Crystal record: Cu7AuIn (Imm2)

Cu7AuIn was built from Au8In (C2/m) by replacing 87.5% of the Au by Cu in an ordered pattern.

Method
PBEsol: plane-wave DFT (VASP), gave the structure
PET-MAD-S 1.6: machine-learned potential, relaxed for itself

Computing times, on virtual CPUs of a shared Intel Xeon server
Method | k-points | One run
PBEsol (VASP) | 5×5×8 | 4.9 min on 1 CPU
r2SCAN (VASP) | 5×5×8 | 11 min on 4 CPUs
PET-MAD-S 1.6 | n/a | under 1 s on 1 CPU
One run is the wall time to compute the 9-atom cell from scratch, at fixed geometry with those k-points, plus any analysis of its bands, orbitals and charges, which differs between methods.

The density of states is a broadened average over interpolated bands, and can be 20% or more from the value at the Fermi level itself.

Structure
The crystal is orthorhombic (Imm2). Its primitive cell in JSON:
{"lattice_angstrom": [[4.385, -3.9952, 0.0135], [4.385, 3.9952, 0.0135], [-1.5739, 0.0, 3.3519]], "species": ["In", "Cu", "Cu", "Cu", "Cu", "Cu", "Cu", "Cu", "Au"], "fractional": [[0.9948, 0.0052, 0.0], [0.6642, 0.3358, 0.0], [0.3424, 0.329, 0.3357], [0.671, 0.6576, 0.6643], [0.9925, 0.3436, 0.668], [0.9875, 0.6472, 0.3174], [0.6564, 0.0075, 0.332], [0.3528, 0.0125, 0.6826], [0.3385, 0.6615, 0.0]]}

Properties
Formation energy (eV/atom): PBEsol gives −0.009, PET-MAD-S 1.6 gives 0.006
Volume per atom (Å³): PBEsol gives 13.07, PET-MAD-S 1.6 gives 13.27
Bulk modulus (GPa): PET-MAD-S 1.6 gives 122
Density of states within 0.4 eV of E_F (states/eV per atom): PBEsol gives 0.31

It has no band gap in PBEsol.

Stability
At 0 K, PET-MAD-S 1.6 finds no imaginary vibration in a supercell of 72 atoms. Its PBEsol energy of mixing from Au8In and Cu8In in the C2/m structure is −15 meV/atom.